Hf3ZrS2Se6 (Pm)

The starting structure is that of HfSe2 (P-3m1), with 1/4 of the Hf replaced by Zr and 1/4 of the Se replaced by S in one ordered arrangement.

How was it computed?
HSE06+D3: hybrid DFT (VASP), gave the structure
r2SCAN+D3(BJ): meta-GGA DFT (our DFT code), relaxed for itself
PET-MAD-S 1.6+D3(BJ): machine-learned potential, relaxed for itself

Computing times, on virtual CPUs of a shared AMD EPYC server
Method | k-points | One run
HSE06+D3 (VASP) | 3×5×2 | not given
r2SCAN+D3(BJ) (our DFT code) | 4×7×2 | 2.4 min on 1 CPU
TPSS (VASP) | 4×7×2 | not given
mTASK (VASP) | 4×7×2 | not given
HISS (our DFT code) | 3×5×2 | 3.1 min on 2 CPUs
PET-MAD-S 1.6+D3(BJ) | n/a | under 1 s on 1 CPU
One run is the wall time to compute the 12-atom cell from scratch, at fixed geometry with those k-points, plus any analysis of its bands, orbitals and charges, which differs between methods. Semilocal runs correct the energies, forces and stresses of HSE06+D3 (VASP) and HISS (our DFT code) for a coarse k-mesh, and a single run's time leaves them out.

The formation energy's elemental references include the S8 molecule. HSE06+D3 (VASP): In tests on layered crystals, this functional mostly had a layer's own lattice within 1%, but put the layers 2 to 3% too far apart. The HSE06+D3 k-mesh is coarse, which can put its gap about 0.05 eV off.

Where are the atoms?
The crystal is monoclinic (Pm). Its primitive cell in extended XYZ format, in Å:
12
Lattice="6.2897 0 0.0092 0 3.7163 0 0.0198 0 12.8631" pbc="T T T"
S 1.394 1.858 11.763
S 4.935 1.858 7.508
Se 4.706 0 10.677
Se 1.603 0 8.603
Se 1.589 1.858 5.36
Se 4.743 0 4.331
Se 1.565 0 2.134
Se 4.702 1.858 1.107
Zr 6.301 0 12.844
Hf 6.3 1.858 9.649
Hf 0.02 0 6.463
Hf 0.007 1.858 3.226

What does the calculation predict?
Property | HSE06+D3 | r2SCAN+D3(BJ) | PET-MAD-S 1.6+D3(BJ)
Band gap (eV) | 1.17 | 0.79 | n/a
Formation energy (eV/atom) | n/a | −1.639 | −1.639
Volume per atom (Å³) | 25.06 | 24.68 | 24.64
Bulk modulus (GPa) | n/a | n/a | 34

In HSE06+D3 the gap is indirect; the valence edge is mainly Se p. LDA in the program VASP disagrees on the band gap, giving 0.34 eV. Local-orbital LDA in the program SIESTA disagrees on the band gap, giving 0.42 eV.

What is known of its stability?
At 0 K, rVV10 in our DFT code finds no imaginary vibration at the zone centre.